Relaxed structures: LaNiC2

Films of LaNiC2 with (010) faces were cut to different thicknesses. Each has the bulk's composition, and bare surfaces. Indices refer to the conventional cell of the ordered crystal (Amm2). The in-plane lattice was held at the bulk's, and all atoms relaxed.

The (010) surface of LaNiC2 (Amm2), 4.6 Å film, relaxed in PBE (VASP):
8
Lattice="6.1421 0 0 0 3.9907 0 0 0 16.6489" pbc="T T F"
C 1.215 1.995 6.708
La 2.915 0 7.106
Ni 5.545 1.995 7.197
C 1.289 1.995 8.061
C 4.36 1.995 8.588
La 5.986 0 9.543
Ni 2.474 1.995 9.452
C 4.286 1.995 9.941

The (010) surface of LaNiC2 (Amm2), 6.9 Å film, relaxed in PBE (VASP):
12
Lattice="6.1421 0 0 0 3.9907 0 0 0 18.9348" pbc="T T F"
C 1.119 1.995 6.62
La 3.011 0 7.106
Ni 5.473 1.995 7.299
C 1.365 1.995 7.927
C 4.278 1.995 8.772
La 6.119 0 9.467
Ni 2.422 1.995 9.467
C 4.278 1.995 10.163
C 1.365 1.995 11.007
Ni 5.473 1.995 11.636
La 3.011 0 11.829
C 1.119 1.995 12.315

The (010) surface of LaNiC2 (Amm2), 9.1 Å film, relaxed in PBE (VASP):
16
Lattice="6.1421 0 0 0 3.9907 0 0 0 21.2206" pbc="T T F"
C 1.111 1.995 6.663
La 2.999 0 7.104
Ni 5.449 1.995 7.272
C 1.361 1.995 7.97
C 4.265 1.995 8.748
La 0 0 9.451
Ni 2.415 1.995 9.507
C 4.328 1.995 10.122
C 1.257 1.995 11.099
Ni 5.487 1.995 11.714
La 3.071 0 11.77
C 1.194 1.995 12.473
C 4.432 1.995 13.25
Ni 2.378 1.995 13.949
La 6.07 0 14.116
C 4.182 1.995 14.558
